Relaxed structures: GeSb2Te4

Sheets with different numbers of (010) layers were taken from layered GeSb2Te4, stacked as in the bulk. Indices refer to the conventional cell of the ordered crystal (Pbam). Each sheet stands free in vacuum, and its atoms and in-plane lattice relaxed.

GeSb2Te4 (Pbam), relaxed in r2SCAN+rVV10 (VASP):
{"group": "Pbam", "cell": {"a": 8.023, "b": 14.015, "c": 4.161}, "sites": [["Ge", "2a", 0, 0, 0], ["Sb", "4h", 0.1671, 0.3589, 0.5], ["Te", "4g", 0.1029, 0.7999, 0], ["Te", "4h", 0.2447, 0.0515, 0.5]]}

GeSb2Te4 (Pbam), relaxed in rev-vdW-DF2 (Quantum ESPRESSO):
{"group": "Pbam", "cell": {"a": 7.934, "b": 13.855, "c": 4.194}, "sites": [["Ge", "2a", 0, 0, 0], ["Sb", "4h", 0.1573, 0.3561, 0.5], ["Te", "4g", 0.105, 0.7966, 0], ["Te", "4h", 0.2482, 0.0531, 0.5]]}

A sheet of GeSb2Te4 (Pbam), 1 layer, unstable to distortion according to a learned potential, relaxed in r2SCAN+rVV10 (VASP):
7
Lattice="8.0319 0 0 0 4.1284 0 0 0 18.6386" pbc="T T F"
Te 0.759 0 6.499
Sb 2.604 2.064 7.309
Te 6.058 2.064 8.632
Ge 0 0 9.319
Te 1.974 2.064 10.006
Sb 5.428 2.064 11.329
Te 7.273 0 12.139

A sheet of GeSb2Te4 (Pbam), 1 layer, unstable to distortion according to a learned potential, relaxed in rev-vdW-DF2 (Quantum ESPRESSO):
7
Lattice="7.9895 0 0 0 4.1627 0 0 0 18.6386" pbc="T T F"
Te 0.812 0 6.499
Sb 2.66 2.081 7.348
Te 6.025 2.081 8.578
Ge 0 0 9.319
Te 1.964 2.081 10.06
Sb 5.33 2.081 11.291
Te 7.178 0 12.139

A sheet of GeSb2Te4 (Pbam), 2 layers, relaxed in r2SCAN+rVV10 (VASP):
14
Lattice="8.0243 0 0 0 4.1424 0 0 0 25.5336" pbc="T T F"
Te 0.794 0 6.428
Sb 2.629 2.071 7.252
Te 6.065 2.071 8.538
Ge 0.005 0 9.248
Te 1.977 2.071 9.951
Sb 5.374 2.071 11.234
Te 7.231 0 12.053
Te 3.218 0 13.481
Sb 1.361 2.071 14.3
Te 5.989 2.071 15.583
Ge 4.017 0 16.285
Te 2.052 2.071 16.996
Sb 6.641 2.071 18.282
Te 4.806 0 19.106

A sheet of GeSb2Te4 (Pbam), 2 layers, relaxed in rev-vdW-DF2 (Quantum ESPRESSO):
14
Lattice="7.9448 0 0 0 4.1755 0 0 0 25.5336" pbc="T T F"
Te 0.813 0 6.472
Sb 2.664 2.088 7.307
Te 5.986 2.088 8.568
Ge 0.007 0 9.303
Te 1.979 2.088 10.031
Sb 5.246 2.088 11.292
Te 7.139 0 12.119
Te 3.167 0 13.415
Sb 1.273 2.088 14.241
Te 5.951 2.088 15.503
Ge 3.98 0 16.231
Te 2.014 2.088 16.966
Sb 6.637 2.088 18.227
Te 4.785 0 19.061
